Tetragonal Ba3LaC4 from first principles

Ba3LaC4 was built from Ba3LaO4 (I4/mmm) by replacing O by C.

Method
Structure relaxed by r2SCAN in our DFT code. Also run on that structure: the hybrid HSE06 (our DFT code). Relaxed separately: PBEsol (our DFT code).

Computing times, on virtual CPUs of a shared Intel Xeon server
Method | k-points | One run
r2SCAN (our DFT code) | 9×9×9 | 2.1 min on 1 CPU
r2SCAN (VASP) | 9×9×9 | not given
PBEsol (our DFT code) | 9×9×9 | 83 s on 1 CPU
OFR2 (VASP) | 9×9×9 | not given
r2SCAN (our DFT code, second run) | 9×9×9 | 79 s on 1 CPU
HSE06 (our DFT code) | 7×7×7 | 1.9 min on 6 CPUs
HSE12s+SOC (our DFT code) | 7×7×7 | 9.2 min on 16 CPUs
One run is the wall time to compute the 8-atom cell from scratch, at fixed geometry with those k-points, plus any analysis of its bands, orbitals and charges, which differs between methods.

The formation energy's elemental references include diamond-cubic C. HSE06 tends to make a metal's bands too wide and its moments too large, so a GGA is often nearer to measurement. The density of states is a broadened average over interpolated bands, and can be 20% or more from the value at the Fermi level itself. A review of the runs doubts the density of states and formation energy, as a missing or small moment may come from starting with too little spin, or none.

Structure
The crystal is tetragonal (I4/mmm). Its primitive cell in JSON:
{"lattice_angstrom": [[-2.9794, 2.9794, 5.278], [2.9794, -2.9794, 5.278], [2.9794, 2.9794, -5.278]], "species": ["C", "C", "C", "C", "Ba", "Ba", "Ba", "La"], "fractional": [[0.5, 0.0, 0.5], [0.0, 0.5, 0.5], [0.289, 0.289, 0.0], [0.711, 0.711, 0.0], [0.0, 0.0, 0.0], [0.75, 0.25, 0.5], [0.25, 0.75, 0.5], [0.5, 0.5, 0.0]]}

Stability
At 0 K, PBEsol finds it unstable, with imaginary vibration at the zone centre (down to 104i cm⁻¹). In r2SCAN it is unstable against its elements.

Properties
Property | r2SCAN | HSE06 | PBEsol
Formation energy (eV/atom) | 1.018 | n/a | 1.128
Volume per atom (Å³) | 23.43 | n/a | 22.18
Bulk modulus (GPa) | n/a | n/a | 50
Density of states at E_F (states/eV per atom) | 0.96 | 0.76 | 0.93
Shear modulus (GPa) | n/a | n/a | 21

It has no band gap in r2SCAN, and the states at the Fermi level are mainly C p. It has none in HSE06 or HSE12s+SOC either. The machine-learned potential MACE-MPA-0 disagrees on the volume per atom, giving 25.20 Å³.